Relaxed structures: GeO2

One point defect at a time was put into strained GeO2: O vacancy; Ge vacancy. The perfect cell has 24 atoms. Its lattice was held, and the atoms relaxed.

GeO2 (P42/mnm), under -2% of biaxial strain in the (001) plane, relaxed in PBEsol (VASP):
{"group": "P4_2/mnm", "cell": {"a": 4.342, "c": 2.924}, "sites": [["Ge", "2a", 0, 0, 0], ["O", "4g", 0.1948, 0.1948, 0.5]]}

A neutral O vacancy in GeO2 (P42/mnm), under -2% of biaxial strain in the (001) plane, 24-atom cell, relaxed in PBEsol (VASP):
{"group": "Imm2", "cell": {"a": 6.14, "b": 11.697, "c": 6.14}, "sites": [["Ge", "2a", 0, 0, 0.9036], ["Ge", "2b", 0, 0.5, 0.0022], ["Ge", "4d", 0, 0.127, 0.494], ["Ge", "4d", 0, 0.2472, 0.0049], ["Ge", "4d", 0, 0.3759, 0.5041], ["O", "2a", 0, 0, 0.3312], ["O", "2b", 0, 0.5, 0.3086], ["O", "2b", 0, 0.5, 0.7001], ["O", "4d", 0, 0.2497, 0.3078], ["O", "4d", 0, 0.2508, 0.6983], ["O", "8e", 0.1947, 0.1234, 0.9997], ["O", "8e", 0.195, 0.3749, 0.0106]]}

A neutral Ge vacancy in GeO2 (P42/mnm), under -2% of biaxial strain in the (001) plane, 24-atom cell, spin-polarized, relaxed in PBEsol (VASP):
{"group": "Immm", "cell": {"a": 6.14, "b": 6.14, "c": 11.697}, "sites": [["Ge", "2b", 0, 0.5, 0.5], ["Ge", "4i", 0, 0, 0.1239], ["Ge", "4i", 0, 0, 0.3752], ["Ge", "4j", 0, 0.5, 0.2454], ["O", "4e", 0.1954, 0, 0], ["O", "4f", 0.1914, 0, 0.5], ["O", "8l", 0, 0.2978, 0.1308], ["O", "8l", 0, 0.306, 0.3749], ["O", "8m", 0.1961, 0, 0.2516]]}
